Relaxed structures: KHfTe2

In KHfTe2, a fraction x of the K atoms was replaced by Cs. Every composition used one cell of 16 atoms with 4 of these sites, and the atoms and the lattice relaxed.

KHfTe2 (R3m), relaxed in BEEF-vdW (VASP):
{"group": "R3m", "cell": {"a": 4.152, "c": 25.773}, "sites": [["Hf", "3a", 0, 0, 0.8318], ["K", "3a", 0, 0, 0.9999], ["Te", "3a", 0, 0, 0.2317], ["Te", "3a", 0, 0, 0.4323]]}

KHfTe2 (R3m), relaxed in HISS (our DFT code):
{"group": "R3m", "cell": {"a": 4.111, "c": 25.335}, "sites": [["Hf", "3a", 0, 0, 0.1683], ["K", "3a", 0, 0, 0.9999], ["Te", "3a", 0, 0, 0.5682], ["Te", "3a", 0, 0, 0.7681]]}

CsK3Hf4Te8 (R3m), relaxed in PBEsol (VASP):
{"group": "R3m", "cell": {"a": 8.109, "c": 25.837}, "sites": [["Cs", "3a", 0, 0, 0.0019], ["Hf", "3a", 0, 0, 0.8352], ["Hf", "9b", 0.0003, 0.5002, 0.8306], ["K", "9b", 0, 0.5, 0.9994], ["Te", "3a", 0, 0, 0.2309], ["Te", "3a", 0, 0, 0.4307], ["Te", "9b", 0.0076, 0.5038, 0.2312], ["Te", "9b", 0.0095, 0.5047, 0.4334]]}

CsK3Hf4Te8 (R3m), relaxed in BEEF-vdW (VASP):
{"group": "R3m", "cell": {"a": 8.33, "c": 26.324}, "sites": [["Cs", "3a", 0, 0, 0.0015], ["Hf", "3a", 0, 0, 0.8351], ["Hf", "9b", 0.0004, 0.5002, 0.8307], ["K", "9b", 0.1669, 0.3337, 0.3327], ["Te", "3a", 0, 0, 0.2299], ["Te", "3a", 0, 0, 0.4319], ["Te", "9b", 0.0074, 0.5037, 0.23], ["Te", "9b", 0.0089, 0.5044, 0.4347]]}

CsK3Hf4Te8 (R3m), relaxed in HISS (our DFT code):
{"group": "R3m", "cell": {"a": 8.248, "c": 25.878}, "sites": [["Cs", "3a", 0, 0, 0.0019], ["Hf", "3a", 0, 0, 0.8348], ["Hf", "9b", 0.167, 0.3341, 0.164], ["K", "9b", 0.1668, 0.3337, 0.3328], ["Te", "3a", 0, 0, 0.2298], ["Te", "3a", 0, 0, 0.4314], ["Te", "9b", 0.007, 0.5035, 0.2304], ["Te", "9b", 0.0085, 0.5043, 0.4343]]}

CsK3Hf4Te8 (R3m), relaxed in HSE06 (our DFT code):
{"group": "R3m", "cell": {"a": 8.246, "c": 25.96}, "sites": [["Cs", "3a", 0, 0, 0.0019], ["Hf", "3a", 0, 0, 0.835], ["Hf", "9b", 0.1669, 0.3338, 0.164], ["K", "9b", 0.1668, 0.3336, 0.3327], ["Te", "3a", 0, 0, 0.2301], ["Te", "3a", 0, 0, 0.4312], ["Te", "9b", 0.0072, 0.5036, 0.2306], ["Te", "9b", 0.0088, 0.5044, 0.4341]]}

CsKHf2Te4 (Pm), relaxed in r2SCAN (our DFT code):
{"group": "Pm", "cell": {"a": 7.207, "b": 4.157, "c": 9.104, "beta": 105.07}, "sites": [["Cs", "1b", 0.4989, 0.5, 0.9961], ["Hf", "1a", 0.1699, 0, 0.5112], ["Hf", "1b", 0.6666, 0.5, 0.4988], ["K", "1a", 0.0014, 0, 0.0035], ["Te", "1a", 0.5706, 0, 0.691], ["Te", "1a", 0.7791, 0, 0.3126], ["Te", "1b", 0.0569, 0.5, 0.6993], ["Te", "1b", 0.2653, 0.5, 0.3138]]}

CsKHf2Te4 (Pm), relaxed in PBEsol (VASP):
{"group": "Pm", "cell": {"a": 7.048, "b": 4.065, "c": 9.062, "beta": 104.82}, "sites": [["Cs", "1b", 0.4982, 0.5, 0.9958], ["Hf", "1a", 0.171, 0, 0.5117], ["Hf", "1b", 0.6656, 0.5, 0.4982], ["K", "1a", 0.0018, 0, 0.0037], ["Te", "1a", 0.5724, 0, 0.6941], ["Te", "1a", 0.7786, 0, 0.3101], ["Te", "1b", 0.0571, 0.5, 0.7012], ["Te", "1b", 0.2642, 0.5, 0.3115]]}

CsKHf2Te4 (Pm), relaxed in BEEF-vdW (VASP):
{"group": "Pm", "cell": {"a": 7.242, "b": 4.179, "c": 9.243, "beta": 104.94}, "sites": [["Cs", "1b", 0.4991, 0.5, 0.9969], ["Hf", "1a", 0.1706, 0, 0.5112], ["Hf", "1b", 0.6658, 0.5, 0.4984], ["K", "1a", 0.0013, 0, 0.0037], ["Te", "1a", 0.5706, 0, 0.69], ["Te", "1a", 0.7796, 0, 0.314], ["Te", "1b", 0.0565, 0.5, 0.6976], ["Te", "1b", 0.2654, 0.5, 0.3147]]}

CsKHf2Te4 (Pm), relaxed in HISS (our DFT code):
{"group": "Pm", "cell": {"a": 7.167, "b": 4.136, "c": 9.09, "beta": 105.0}, "sites": [["Cs", "1b", 0.4985, 0.5, 0.9957], ["Hf", "1a", 0.1696, 0, 0.511], ["Hf", "1b", 0.6671, 0.5, 0.4991], ["K", "1a", 0.0014, 0, 0.0034], ["Te", "1a", 0.5704, 0, 0.6913], ["Te", "1a", 0.7787, 0, 0.3125], ["Te", "1b", 0.0572, 0.5, 0.6991], ["Te", "1b", 0.2659, 0.5, 0.3143]]}

CsKHf2Te4 (Pm), relaxed in HSE06 (our DFT code):
{"group": "Pm", "cell": {"a": 7.166, "b": 4.135, "c": 9.12, "beta": 104.95}, "sites": [["Cs", "1b", 0.4985, 0.5, 0.9956], ["Hf", "1a", 0.1699, 0, 0.5112], ["Hf", "1b", 0.6667, 0.5, 0.4988], ["K", "1a", 0.0016, 0, 0.0038], ["Te", "1a", 0.5709, 0, 0.6917], ["Te", "1a", 0.7788, 0, 0.312], ["Te", "1b", 0.057, 0.5, 0.6996], ["Te", "1b", 0.2655, 0.5, 0.3137]]}

Cs3KHf4Te8 (R3m), relaxed in PBEsol (VASP):
{"group": "R3m", "cell": {"a": 8.159, "c": 26.65}, "sites": [["Cs", "9b", 0.0004, 0.5002, 0.4991], ["Hf", "3a", 0, 0, 0.6716], ["Hf", "9b", 0.0009, 0.5004, 0.6674], ["K", "3a", 0, 0, 0.5018], ["Te", "3a", 0, 0, 0.0633], ["Te", "3a", 0, 0, 0.2712], ["Te", "9b", 0.0071, 0.5036, 0.2715], ["Te", "9b", 0.0083, 0.5041, 0.0653]]}

Cs3KHf4Te8 (R3m), relaxed in BEEF-vdW (VASP):
{"group": "R3m", "cell": {"a": 8.395, "c": 27.179}, "sites": [["Cs", "9b", 0.0001, 0.5001, 0.5006], ["Hf", "3a", 0, 0, 0.3286], ["Hf", "9b", 0.167, 0.3339, 0.666], ["K", "3a", 0, 0, 0.4982], ["Te", "3a", 0, 0, 0.7274], ["Te", "3a", 0, 0, 0.9382], ["Te", "9b", 0.1701, 0.3403, 0.0606], ["Te", "9b", 0.1706, 0.3411, 0.2694]]}

Cs3KHf4Te8 (R3m), relaxed in HISS (our DFT code):
{"group": "R3m", "cell": {"a": 8.299, "c": 26.73}, "sites": [["Cs", "9b", 0.1667, 0.3333, 0.3323], ["Hf", "3a", 0, 0, 0.1712], ["Hf", "9b", 0.1668, 0.3336, 0.5008], ["K", "3a", 0, 0, 0.0019], ["Te", "3a", 0, 0, 0.5623], ["Te", "3a", 0, 0, 0.772], ["Te", "9b", 0.0063, 0.5031, 0.7725], ["Te", "9b", 0.0074, 0.5037, 0.5645]]}

Cs3KHf4Te8 (R3m), relaxed in HSE06 (our DFT code):
{"group": "R3m", "cell": {"a": 8.301, "c": 26.828}, "sites": [["Cs", "9b", 0.1667, 0.3334, 0.3343], ["Hf", "3a", 0, 0, 0.8287], ["Hf", "9b", 0.0001, 0.5, 0.8326], ["K", "3a", 0, 0, 0.998], ["Te", "3a", 0, 0, 0.2281], ["Te", "3a", 0, 0, 0.4376], ["Te", "9b", 0.17, 0.3399, 0.561], ["Te", "9b", 0.1705, 0.3411, 0.7688]]}

CsHfTe2 (R3m), relaxed in r2SCAN (our DFT code):
{"group": "R3m", "cell": {"a": 4.183, "c": 27.179}, "sites": [["Cs", "3a", 0, 0, 0.0004], ["Hf", "3a", 0, 0, 0.8315], ["Te", "3a", 0, 0, 0.2265], ["Te", "3a", 0, 0, 0.4372]]}

CsHfTe2 (R3m), relaxed in PBEsol (VASP):
{"group": "R3m", "cell": {"a": 4.093, "c": 26.942}, "sites": [["Cs", "3a", 0, 0, 0.0005], ["Hf", "3a", 0, 0, 0.8315], ["Te", "3a", 0, 0, 0.2275], ["Te", "3a", 0, 0, 0.4361]]}

CsHfTe2 (R3m), relaxed in BEEF-vdW (VASP):
{"group": "R3m", "cell": {"a": 4.218, "c": 27.476}, "sites": [["Cs", "3a", 0, 0, 0.0003], ["Hf", "3a", 0, 0, 0.8316], ["Te", "3a", 0, 0, 0.2262], ["Te", "3a", 0, 0, 0.4376]]}

CsHfTe2 (R3m), relaxed in HISS (our DFT code):
{"group": "R3m", "cell": {"a": 4.163, "c": 27.042}, "sites": [["Cs", "3a", 0, 0, 0.9994], ["Hf", "3a", 0, 0, 0.1685], ["Te", "3a", 0, 0, 0.563], ["Te", "3a", 0, 0, 0.7734]]}

CsHfTe2 (R3m), relaxed in HSE06 (our DFT code):
{"group": "R3m", "cell": {"a": 4.166, "c": 27.144}, "sites": [["Cs", "3a", 0, 0, 0.0006], ["Hf", "3a", 0, 0, 0.8315], ["Te", "3a", 0, 0, 0.2267], ["Te", "3a", 0, 0, 0.4369]]}
